Relaxed structures: Ga4P3As

In Ga4P3As, one As atom in 4 was replaced by Ge or Se. All runs used one cell of 32 atoms, in which the atoms and the lattice relaxed.

Ga4P3As (P3m1), relaxed in PBE (VASP):
{"group": "P3m1", "cell": {"a": 3.925, "c": 12.926}, "sites": [["As", "1a", 0, 0, 0.5634], ["Ga", "1a", 0, 0, 0.2482], ["Ga", "1a", 0, 0, 0.7558], ["Ga", "1c", "2/3", "1/3", 0.0018], ["Ga", "1c", "2/3", "1/3", 0.4941], ["P", "1a", 0, 0, 0.0629], ["P", "1c", "2/3", "1/3", 0.3092], ["P", "1c", "2/3", "1/3", 0.8164]]}

Ge substituting for As in Ga4P3As (P3m1), 1 in 4, spin-polarized, relaxed in PBE (VASP):
{"group": "P3m1", "cell": {"a": 7.827, "c": 13.002}, "sites": [["As", "3d", 0.5011, 0.0023, 0.4358], ["Ga", "1a", 0, 0, 0.2446], ["Ga", "1a", 0, 0, 0.7528], ["Ga", "1b", "1/3", "2/3", 0.5053], ["Ga", "1b", "1/3", "2/3", 0.9993], ["Ga", "3d", 0.0011, 0.5006, 0.7529], ["Ga", "3d", 0.3289, 0.1645, 0.5091], ["Ga", "3d", 0.3341, 0.1671, 0.9977], ["Ga", "3d", 0.5008, 0.0015, 0.2431], ["Ge", "1a", 0, 0, 0.4323], ["P", "1a", 0, 0, 0.937], ["P", "1b", "1/3", "2/3", 0.184], ["P", "1b", "1/3", "2/3", 0.6896], ["P", "3d", 0.001, 0.5005, 0.9368], ["P", "3d", 0.333, 0.1665, 0.1816], ["P", "3d", 0.3347, 0.1673, 0.6919]]}

Se substituting for As in Ga4P3As (P3m1), 1 in 4, relaxed in PBE (VASP):
{"group": "P3m1", "cell": {"a": 7.893, "c": 12.923}, "sites": [["As", "3d", 0.0038, 0.5019, 0.4355], ["Ga", "1a", 0, 0, 0.2339], ["Ga", "1a", 0, 0, 0.7522], ["Ga", "1b", "1/3", "2/3", 0.5101], ["Ga", "1b", "1/3", "2/3", 0.9959], ["Ga", "3d", 0.0003, 0.5001, 0.7529], ["Ga", "3d", 0.0009, 0.5005, 0.2415], ["Ga", "3d", 0.3339, 0.167, 0.9965], ["Ga", "3d", 0.3475, 0.1737, 0.5094], ["P", "1a", 0, 0, 0.9378], ["P", "1b", "1/3", "2/3", 0.1822], ["P", "1b", "1/3", "2/3", 0.694], ["P", "3d", 0.3339, 0.167, 0.6928], ["P", "3d", 0.3361, 0.1681, 0.183], ["P", "3d", 0.5, 0, 0.9378], ["Se", "1a", 0, 0, 0.4379]]}
